CaMgLa4S6 (P2/m)

This crystal was built from CaLa2S3 (P-3m1) by making a 1 + 1 superlattice of Ca and Mg (10-10) planes ({211} on the underlying cubic axes).

How was it computed?
The geometry is from r2SCAN (VASP, 450 eV cutoff) under symmetry constraints. Values from PBEsol (VASP) follow a separate relaxation.

Computing times, on virtual CPUs of a shared Intel Xeon server
Method | k-points | One run
r2SCAN (VASP) | 7×4×3 | 4.5 min on 12 CPUs
PBEsol (VASP) | 7×4×3 | 2.6 min on 4 CPUs
TPSS (VASP) | 7×4×3 | 11 min on 2 CPUs
TM (VASP) | 7×4×3 | 54 min on 2 CPUs
One run is the wall time to compute the 12-atom cell from scratch, at fixed geometry with those k-points, plus any analysis of its bands, orbitals and charges, which differs between methods.

The formation energy's elemental references include the S8 molecule. The density of states is a broadened average over interpolated bands, and can be 20% or more from the value at the Fermi level itself.

Where are the atoms?
The crystal is monoclinic (P2/m). Its primitive cell in JSON:
{"lattice_angstrom": [[-4.0517, 0.0, 0.0], [0.0, -0.0025, -7.0468], [0.0, -10.0607, -0.0036]], "species": ["S", "S", "S", "S", "S", "S", "Mg", "Ca", "La", "La", "La", "La"], "fractional": [[0.0, 0.0, 0.5], [0.5, 0.5, 0.5], [0.5, 0.8455, 0.8534], [0.0, 0.3209, 0.8492], [0.0, 0.6791, 0.1508], [0.5, 0.1545, 0.1466], [0.0, 0.0, 0.0], [0.5, 0.5, 0.0], [0.5, 0.8313, 0.336], [0.0, 0.3337, 0.3342], [0.0, 0.6663, 0.6658], [0.5, 0.1687, 0.664]]}

What is known of its stability?
At 0 K, the machine-learned potential PET-MAD-S 1.6 finds no imaginary vibration in a supercell of 24 atoms.

What does the calculation predict?
Property | Method and value
Formation energy (eV/atom) | r2SCAN gives −2.260, PBEsol gives −2.053
Volume per atom (Å³) | r2SCAN gives 23.94, PBEsol gives 23.06
Density of states within 0.4 eV of E_F (states/eV per atom) | r2SCAN gives 0.35, PBEsol gives 0.37

It has no band gap in r2SCAN, and the states at the Fermi level are mainly La d and La f.